Relaxed structures: YAl3N4

Films of YAl3N4 with (100) faces were cut to different thicknesses. Each has the bulk's composition, and bare surfaces. Indices refer to the conventional cell of the ordered crystal (C2/m). The in-plane lattice was held at the bulk's, and all atoms relaxed.

YAl3N4 (C2/m), relaxed in PBE (Quantum ESPRESSO):
{"group": "C2/m", "cell": {"a": 9.981, "b": 3.01, "c": 5.626, "beta": 97.44}, "sites": [["Al", "2a", 0, 0, 0], ["Al", "4i", 0.2357, 0.5, 0.2072], ["N", "4i", 0.1303, 0.5, 0.8836], ["N", "4i", 0.131, 0, 0.3207], ["Y", "2d", 0, 0.5, 0.5]]}

The (100) surface of YAl3N4 (C2/m), 4.9 Å film, relaxed in PBE (Quantum ESPRESSO):
8
Lattice="3.0102 0 0 0 5.6261 0 0 0 17.6584" pbc="T T F"
Al 0 4.269 6.814
N 1.505 3.334 7.314
N 0 0.165 7.763
Y 0 2.172 8.829
Al 1.505 4.986 8.829
N 0 4.18 9.896
N 1.505 1.011 10.344
Al 0 0.076 10.844

The (100) surface of YAl3N4 (C2/m), 9.9 Å film, relaxed in PBE (Quantum ESPRESSO):
16
Lattice="3.0102 0 0 0 5.6261 0 0 0 22.6009" pbc="T T F"
Al 0 4.247 6.818
N 1.505 3.251 7.115
N 0 0.048 7.87
Y 0 2.089 8.597
Al 1.505 5.121 9.034
N 0 4.156 10.14
N 1.505 1.205 10.169
Al 0 0.415 11.303
Al 1.505 3.29 11.298
N 0 2.499 12.432
N 1.505 5.175 12.461
Al 0 4.209 13.567
Y 1.505 1.615 14.004
N 1.505 3.657 14.731
N 0 0.453 15.486
Al 1.505 5.084 15.783

The (100) surface of YAl3N4 (C2/m), 14.8 Å film, relaxed in PBE (Quantum ESPRESSO):
24
Lattice="3.0102 0 0 0 5.6261 0 0 0 27.5434" pbc="T T F"
Al 0 4.238 6.818
N 1.505 3.27 7.191
N 0 0.08 7.815
Y 0 2.097 8.671
Al 1.505 5.11 8.944
N 0 4.171 10.116
N 1.505 1.125 10.161
Al 0 0.272 11.197
Al 1.505 3.444 11.404
N 0 2.711 12.486
N 1.505 5.172 12.463
Y 1.505 1.532 13.772
Al 0 4.345 13.772
N 0 0.353 15.057
N 1.505 3.518 15.08
Al 1.505 5.246 16.139
Al 0 2.792 16.346
N 1.505 1.939 17.382
N 0 4.519 17.427
Al 1.505 3.58 18.599
Y 0 0.967 18.872
N 0 2.984 19.728
N 1.505 5.419 20.352
Al 0 4.452 20.726

The (100) surface of YAl3N4 (C2/m), 19.8 Å film, relaxed in PBE (Quantum ESPRESSO):
32
Lattice="3.0102 0 0 0 5.6261 0 0 0 32.4859" pbc="T T F"
Al 0 4.242 6.814
N 1.505 3.273 7.185
N 0 0.082 7.814
Y 0 2.1 8.665
Al 1.505 5.114 8.944
N 0 4.174 10.114
N 1.505 1.131 10.158
Al 0 0.28 11.198
Al 1.505 3.439 11.396
N 0 2.702 12.479
N 1.505 5.173 12.461
Y 1.505 1.541 13.784
Al 0 4.343 13.752
N 0 0.347 15.062
N 1.505 3.523 15.058
Al 1.505 5.202 16.095
Al 0 2.848 16.39
N 1.505 2.076 17.423
N 0 4.527 17.428
Y 0 0.882 18.702
Al 1.505 3.707 18.734
N 0 2.876 20.025
N 1.505 5.347 20.007
Al 0 4.611 21.09
Al 1.505 2.143 21.288
N 0 1.293 22.327
N 1.505 3.875 22.372
Al 0 2.935 23.542
Y 1.505 0.324 23.821
N 1.505 2.341 24.672
N 0 4.776 25.3
Al 1.505 3.807 25.672
